Monoclinic SnPb6Ge7 from first principles

This crystal was derived from SnSi6Ge7 (C2; itself made from SiGe by substitution) by replacing Si by Pb.

The DFT code relaxed the cell in PBEsol, with the DFT code's soft PAW datasets, plane waves to 420 eV, Gaussian smearing of 0.1 eV. A copy was also relaxed with the machine-learned potential PET-OMat-S.

Computing times, on virtual CPUs of a shared Intel Xeon (Granite Rapids) server
Method | k-points | One run
PBEsol | 6×6×3 | 2.1 min on 4 CPUs
r2SCAN | 6×6×3 | 4.1 min on 2 CPUs
PET-OMat-S | n/a | under 1 s on 1 CPU
One run is the wall time to compute the 14-atom cell from scratch, at fixed geometry with those k-points, plus any analysis of its bands, orbitals and charges, which differs between methods.

The density of states is a broadened average over interpolated bands, and can be 20% or more from the value at the Fermi level itself.

The crystal is monoclinic (C2). Its primitive cell in extended XYZ format, in Å:
14
Lattice="-3.1446 -1.0006 6.9737 3.1446 -1.0006 6.9737 0 9.9506 -0.0035" pbc="T T T"
Pb -1.797 7.962 3.986
Pb -1.799 5.999 7.965
Pb 1.346 4.973 4.994
Pb 1.346 2.977 8.95
Pb -1.799 1.951 5.979
Pb -1.797 -0.012 9.958
Ge -0.26 6.006 12.962
Ge -0.217 5.968 2.986
Ge -0.254 3.975 6.972
Ge -0.217 1.982 10.958
Ge -0.26 1.943 0.981
Ge -0.178 -0.034 5.015
Ge -0.178 7.984 8.929
Sn 1.348 -1.001 6.974

Formation energy (eV/atom): PBEsol gives 0.249, PET-OMat-S gives 0.225
Volume per atom (Å³): PBEsol gives 31.17, PET-OMat-S gives 32.91
Bulk modulus (GPa): PET-OMat-S gives 37
Density of states within 0.4 eV of E_F (states/eV per atom): PBEsol gives 0.16

It has no band gap in PBEsol, and the states at the Fermi level are mainly Ge p and Pb p.

At 0 K, PET-OMat-S finds no imaginary vibration in a supercell of 56 atoms. In PBEsol it is unstable against its elements.